Computed properties of HfTiN (P4/nmm)

HfTiN was built from HfMoN (P4/nmm) by replacing Mo by Ti.

Structure relaxed by r2SCAN in our DFT code. Relaxed separately: the hybrid HSE06 (our DFT code).

Computing times, on virtual CPUs of a shared AMD EPYC server
Method | k-points | One run
r2SCAN (our DFT code) | 13×13×5 | 50 s on 1 CPU
r2SCAN (VASP) | 13×13×5 | not given
OFR2 (VASP) | 13×13×5 | not given
LAK (VASP) | 13×13×5 | not given
HSE06 (our DFT code) | 11×11×4 | 35 s on 6 CPUs
PBEsol+DMFT (w2dynamics) | 14×14×6 | not given
One run is the wall time to compute the 6-atom cell from scratch, at fixed geometry with those k-points, plus any analysis of its bands, orbitals and charges, which differs between methods. DMFT's k-points and times are for primitive cells, which can have fewer atoms, and one run covers its bands and all the iterations of its loop.

The plasma energy is the unscreened one, from the bands' slopes on the Fermi surface, which was sampled on a fine grid of its own, and not on the k-mesh. It is not the plasmon's energy, which is shifted by transitions between bands. Among metals that have been measured, Drude fits to optical data mostly come within 10% of such values for simple and noble metals. They are up to about 40% lower for transition metals and their compounds, and lower still for strongly correlated ones. The mean over directions is a root mean square, and can be far from the value in any one direction: here the values in the basal plane and along c differ by a factor of up to 2.8. Spin-orbit coupling can matter with Hf: in tests on metals with 5d elements, it lowered the plasma energy by 5% typically and 17% at most. The product ρλ of resistivity and mean free path follows from the Fermi surface alone, which was sampled on a fine grid of its own, and not on the k-mesh. It assumes one mean free path λ for all electrons, and gives neither ρ nor λ by itself. The smaller it is, the less resistivity a thin film's or wire's surfaces add. As a guide to real films it is rough: among metals that have been measured, fits to resistivity against thickness match it for some, and are larger for most, at times tenfold. The mean over directions is a harmonic one, and can be far from the value in any one direction: here the values in the basal plane and along c differ by a factor of up to 5.8. Spin-orbit coupling can matter with Hf: in tests on W and Pt, it raised ρλ by 10 to 25%. HSE06 tends to make a metal's bands too wide and its moments too large, so a GGA is often nearer to measurement.

Property | r2SCAN | HSE06
Formation energy (eV/atom) | −1.340 | −1.270
Volume per atom (Å³) | 13.65 | 13.58
Drude plasma energy (mean over directions), in eV | 4.57 | n/a
Resistivity times mean free path, ρλ (mean over directions), in 10⁻¹⁶ Ω m² | 12.8 | n/a

It has no band gap in r2SCAN, and the states at the Fermi level are mainly Ti d and Hf d. It has none in HSE06 either. Dynamical mean-field theory (PBEsol+DMFT in w2dynamics; U = 4.6 eV and J = 0.57 eV on Ti d; a static U of 6 eV on N p) describes the paramagnet at 600 K. Such results depend on U and J, and some true Mott insulators stay metals. The paramagnet is a Fermi liquid. It has a mass enhancement of 1.2 and no large unscreened d moment.

At 0 K, PBEsol in our DFT code finds an imaginary vibration in a supercell of 192 atoms, which may only come from too few k-points, though HSE06 finds no imaginary vibration at the zone centre.

The crystal is tetragonal (P4/nmm). Its primitive cell in fractional coordinates:
a, b, c = 3.21, 3.21, 7.948 Å; α, β, γ = 90°, 90°, 90°
N 0.5 0 0.8601
N 0 0.5 0.1399
Ti 0.5 0 0.5976
Ti 0 0.5 0.4024
Hf 0.5 0 0.1388
Hf 0 0.5 0.8612